Mo8AlCdGe2C4 (Imm2)

Mo8AlCdGe2C4 was modelled from Nb4AlGeC2 (P-6m2) by replacing Nb by Mo, then replacing 50% of the Al by Cd in an ordered pattern.

Method
Structure relaxed by r2SCAN in our DFT code. Also run on that structure: the hybrid HSE06 (our DFT code). Relaxed separately: PBEsol (our DFT code).

Computing times, on virtual CPUs of a shared AMD EPYC server
Method | k-points | One run
r2SCAN (our DFT code) | 10×10×10 | 4.3 min on 4 CPUs
r2SCAN (VASP) | 10×10×10 | not given
PBEsol (our DFT code) | 10×10×10 | 2.9 min on 2 CPUs
r2SCAN+rVV10 (our DFT code) | 10×10×10 | 2.1 min on 4 CPUs
HSE06 (our DFT code) | 10×10×10 | 2.9 min on 16 CPUs
One run is the wall time to compute the 16-atom cell from scratch, at fixed geometry with those k-points, plus any analysis of its bands, orbitals and charges, which differs between methods.

The formation energy's elemental references include diamond-cubic C. HSE06 tends to make a metal's bands too wide and its moments too large, so a GGA is often nearer to measurement. The density of states is a broadened average over interpolated bands, and can be 20% or more from the value at the Fermi level itself.

Structure
The crystal is orthorhombic (Imm2). Its primitive cell in fractional coordinates:
a, b, c = 3.087, 5.356, 13.489 Å; α, β, γ = 101.45°, 96.57°, 90°
C 0.3712 0.0385 0.7423
C 0.8698 0.5357 0.7396
C 0.1302 0.7961 0.2604
C 0.6288 0.2961 0.2577
Cd 0 0.9981 0
Al 0.5 0.503 0
Ge 0.2501 0.5831 0.5001
Ge 0.7499 0.0829 0.4999
Mo 0.8257 0.8275 0.6515
Mo 0.325 0.3224 0.6499
Mo 0.675 0.6724 0.3501
Mo 0.1743 0.176 0.3485
Mo 0.4117 0.7395 0.8234
Mo 0.9135 0.2531 0.8269
Mo 0.0865 0.4262 0.1731
Mo 0.5883 0.916 0.1766

Properties
Property | r2SCAN | HSE06 | PBEsol
Formation energy (eV/atom) | −0.085 | n/a | −0.138
Volume per atom (Å³) | 13.57 | n/a | 13.32
Bulk modulus (GPa) | n/a | n/a | 212
Density of states within 0.4 eV of E_F (states/eV per atom) | 0.51 | 0.40 | 0.54

It has no band gap in r2SCAN, and the states at the Fermi level are mainly Mo d. It has none in HSE06 either.

Stability
At 0 K, the machine-learned potential PET-MAD-S 1.6 finds no imaginary vibration in a supercell of 64 atoms. Its r2SCAN energy of mixing from Mo4AlGeC2 and Mo4CdGeC2 in the P-6m2 structure is +6 meV/atom.